Relaxed structures: K2NiSe2

In K2NiSe2, a fraction x of the Ni atoms was replaced by Zn. Every composition used one cell of 10 atoms with 2 of these sites, and the atoms and the lattice relaxed.

K2NiSe2 (Immm), relaxed in HSE06:
{"group": "Immm", "cell": {"a": 3.58, "b": 7.446, "c": 9.731}, "sites": [["K", "4i", 0, 0, 0.307], ["Ni", "2b", 0, 0.5, 0.5], ["Se", "4g", 0, 0.2086, 0]]}

K2NiSe2 (Immm), relaxed in PBEsol:
{"group": "Immm", "cell": {"a": 3.56, "b": 7.243, "c": 9.669}, "sites": [["K", "4i", 0, 0, 0.3045], ["Ni", "2b", 0, 0.5, 0.5], ["Se", "4g", 0, 0.2093, 0]]}

K2NiSe2 (Immm), relaxed in r2SCAN:
{"group": "Immm", "cell": {"a": 3.576, "b": 7.387, "c": 9.697}, "sites": [["K", "4i", 0, 0, 0.3056], ["Ni", "2b", 0, 0.5, 0.5], ["Se", "4g", 0, 0.2094, 0]]}

K4ZnNiSe4 (C2/m), relaxed in PBEsol:
{"group": "C2/m", "cell": {"a": 10.242, "b": 7.47, "c": 7.333, "beta": 111.04}, "sites": [["K", "4i", 0.1888, 0.5, 0.6015], ["K", "4i", 0.1937, 0.5, 0.089], ["Ni", "2a", 0, 0, 0], ["Se", "8j", 0.0054, 0.2161, 0.2368], ["Zn", "2c", 0, 0, 0.5]]}

K4ZnNiSe4 (C2/m), relaxed in r2SCAN:
{"group": "C2/m", "cell": {"a": 10.291, "b": 7.579, "c": 7.38, "beta": 111.02}, "sites": [["K", "4i", 0.1875, 0.5, 0.6011], ["K", "4i", 0.1926, 0.5, 0.0881], ["Ni", "2a", 0, 0, 0], ["Se", "8j", 0.0053, 0.2157, 0.2386], ["Zn", "2c", 0, 0, 0.5]]}

K2ZnSe2 (Immm), relaxed in HSE06:
{"group": "Immm", "cell": {"a": 3.83, "b": 7.764, "c": 9.683}, "sites": [["K", "4i", 0, 0, 0.316], ["Se", "4g", 0, 0.2225, 0], ["Zn", "2b", 0, 0.5, 0.5]]}

K2ZnSe2 (Immm), relaxed in PBEsol:
{"group": "Immm", "cell": {"a": 3.787, "b": 7.662, "c": 9.515}, "sites": [["K", "4i", 0, 0, 0.3141], ["Se", "4g", 0, 0.2241, 0], ["Zn", "2b", 0, 0.5, 0.5]]}

K2ZnSe2 (Immm), relaxed in r2SCAN:
{"group": "Immm", "cell": {"a": 3.814, "b": 7.746, "c": 9.574}, "sites": [["K", "4i", 0, 0, 0.315], ["Se", "4g", 0, 0.2231, 0], ["Zn", "2b", 0, 0.5, 0.5]]}
